Relaxed structures: TiSeTe

In TiSeTe, every Ti atom was replaced by Mo or Sn. Each began in the structure of TiSeTe, and the atoms and the lattice relaxed within its symmetry.

TiSeTe (P-3m1), relaxed in rVV10 (our DFT code):
{"group": "P-3m1", "cell": {"a": 3.694, "c": 12.711}, "sites": [["Se", "2d", "1/3", "2/3", 0.1183], ["Te", "2d", "1/3", "2/3", 0.6403], ["Ti", "1a", 0, 0, 0], ["Ti", "1b", 0, 0, 0.5]]}

TiSeTe (P-3m1), relaxed in optB88-vdW (VASP):
{"group": "P-3m1", "cell": {"a": 3.663, "c": 12.697}, "sites": [["Se", "2d", "1/3", "2/3", 0.1181], ["Te", "2d", "1/3", "2/3", 0.6399], ["Ti", "1a", 0, 0, 0], ["Ti", "1b", 0, 0, 0.5]]}

TiSeTe (P-3m1), relaxed in r2SCAN+rVV10 (VASP):
{"group": "P-3m1", "cell": {"a": 3.657, "c": 12.751}, "sites": [["Se", "2d", "1/3", "2/3", 0.116], ["Te", "2d", "1/3", "2/3", 0.638], ["Ti", "1a", 0, 0, 0], ["Ti", "1b", 0, 0, 0.5]]}

TiSeTe (P-3m1), relaxed in rev-vdW-DF2 (CP2K):
{"group": "P-3m1", "cell": {"a": 3.66, "c": 12.734}, "sites": [["Se", "2d", "1/3", "2/3", 0.1178], ["Te", "2d", "1/3", "2/3", 0.64], ["Ti", "1a", 0, 0, 0], ["Ti", "1b", 0, 0, 0.5]]}

MoSeTe (P-3m1), unstable to distortion according to a learned potential, relaxed in optB88-vdW (VASP):
{"group": "P-3m1", "cell": {"a": 3.457, "c": 13.573}, "sites": [["Mo", "1a", 0, 0, 0], ["Mo", "1b", 0, 0, 0.5], ["Se", "2d", "1/3", "2/3", 0.1209], ["Te", "2d", "1/3", "2/3", 0.6391]]}

MoSeTe (P-3m1), unstable to distortion according to a learned potential, relaxed in BEEF-vdW (VASP):
{"group": "P-3m1", "cell": {"a": 3.441, "c": 14.119}, "sites": [["Mo", "1a", 0, 0, 0], ["Mo", "1b", 0, 0, 0.5], ["Se", "2d", "1/3", "2/3", 0.1173], ["Te", "2d", "1/3", "2/3", 0.6346]]}

MoSeTe (P-3m1), unstable to distortion according to a learned potential, relaxed in r2SCAN+rVV10 (VASP):
{"group": "P-3m1", "cell": {"a": 3.434, "c": 13.554}, "sites": [["Mo", "1a", 0, 0, 0], ["Mo", "1b", 0, 0, 0.5], ["Se", "2d", "1/3", "2/3", 0.1196], ["Te", "2d", "1/3", "2/3", 0.638]]}

MoSeTe (P-3m1), unstable to distortion according to a learned potential, relaxed in rev-vdW-DF2 (CP2K):
{"group": "P-3m1", "cell": {"a": 3.469, "c": 13.515}, "sites": [["Mo", "1a", 0, 0, 0], ["Mo", "1b", 0, 0, 0.5], ["Se", "2d", "1/3", "2/3", 0.1208], ["Te", "2d", "1/3", "2/3", 0.6401]]}

SnSeTe (P-3m1), relaxed in rev-vdW-DF2 (CP2K):
{"group": "P-3m1", "cell": {"a": 4.231, "c": 11.219}, "sites": [["Se", "2d", "1/3", "2/3", 0.1408], ["Sn", "1a", 0, 0, 0], ["Sn", "1b", 0, 0, 0.5], ["Te", "2d", "1/3", "2/3", 0.6612]]}

SnSeTe (P-3m1), held on the lattice of TiSeTe, relaxed in rVV10 (our DFT code):
{"group": "P-3m1", "cell": {"a": 3.694, "c": 12.71}, "sites": [["Se", "2d", "1/3", "2/3", 0.1337], ["Sn", "1a", 0, 0, 0], ["Sn", "1b", 0, 0, 0.5], ["Te", "2d", "1/3", "2/3", 0.6637]]}

SnSeTe (P-3m1), held on the lattice of TiSeTe, relaxed in optB88-vdW (VASP):
{"group": "P-3m1", "cell": {"a": 3.663, "c": 12.698}, "sites": [["Se", "2d", "1/3", "2/3", 0.1331], ["Sn", "1a", 0, 0, 0], ["Sn", "1b", 0, 0, 0.5], ["Te", "2d", "1/3", "2/3", 0.6632]]}

SnSeTe (P-3m1), held on the lattice of TiSeTe, relaxed in BEEF-vdW (VASP):
{"group": "P-3m1", "cell": {"a": 3.666, "c": 13.251}, "sites": [["Se", "2d", "1/3", "2/3", 0.1268], ["Sn", "1a", 0, 0, 0], ["Sn", "1b", 0, 0, 0.5], ["Te", "2d", "1/3", "2/3", 0.6577]]}

SnSeTe (P-3m1), held on the lattice of TiSeTe, relaxed in r2SCAN+rVV10 (VASP):
{"group": "P-3m1", "cell": {"a": 3.656, "c": 12.751}, "sites": [["Se", "2d", "1/3", "2/3", 0.1284], ["Sn", "1a", 0, 0, 0], ["Sn", "1b", 0, 0, 0.5], ["Te", "2d", "1/3", "2/3", 0.6559]]}

SnSeTe (P-3m1), held on the lattice of TiSeTe, relaxed in rev-vdW-DF2 (CP2K):
{"group": "P-3m1", "cell": {"a": 3.66, "c": 12.737}, "sites": [["Se", "2d", "1/3", "2/3", 0.1337], ["Sn", "1a", 0, 0, 0], ["Sn", "1b", 0, 0, 0.5], ["Te", "2d", "1/3", "2/3", 0.666]]}
